Orthorhombic Ag7Cu5Sn3Sb from first principles

The starting structure is that of Ag3Sn (Pmmn), with 5/12 of the Ag replaced by Cu and 1/4 of the Sn replaced by Sb in one ordered arrangement.

Method
The geometry is from PBE (VASP, 500 eV cutoff) under symmetry constraints. Values from the machine-learned potential SevenNet-l3i5 follow a separate relaxation.

Computing times, on virtual CPUs of a shared server
Method | k-points | One run
PBE (VASP) | 6×5×3 | 5.3 min on 2 CPUs
SevenNet-l3i5 | n/a | under 1 s on 1 CPU
One run is the wall time to compute the 16-atom cell from scratch, at fixed geometry with those k-points, plus any analysis of its bands, orbitals and charges, which differs between methods.

The density of states is a broadened average over interpolated bands, and can be 20% or more from the value at the Fermi level itself. The k-mesh alone can make changes of about 3% in the density of states, so its trend here is hardly resolved.

Structure
{"space_group": "Pmm2 (No. 25)", "abc_angstrom": [4.611, 5.83, 10.514], "angles": [90, 90, 90], "sites": [["Cu", "1c", 0.5, 0, 0.3381], ["Cu", "1c", 0.5, 0, 0.8416], ["Cu", "1b", 0, 0.5, 0.6789], ["Cu", "2g", 0, 0.242, 0.9097], ["Ag", "1b", 0, 0.5, 0.1362], ["Ag", "2g", 0, 0.2466, 0.4278], ["Ag", "2h", 0.5, 0.2408, 0.0667], ["Ag", "2h", 0.5, 0.2502, 0.5883], ["Sn", "1a", 0, 0, 0.1724], ["Sn", "1a", 0, 0, 0.6881], ["Sn", "1d", 0.5, 0.5, 0.8326], ["Sb", "1d", 0.5, 0.5, 0.3272]]}

Stability
At 0 K, SevenNet-l3i5 finds a vibration that is very soft or unstable. In PBE it is unstable against its elements.

Properties
Method | Formation energy (eV/atom) | Volume per atom (Å³) | Bulk modulus (GPa) | Density of states within 0.4 eV of E_F (states/eV per atom)
PBE | 0.055 | 17.67 | n/a | 0.27
SevenNet-l3i5 | 0.050 | 17.65 | 85 | n/a

It has no band gap in PBE.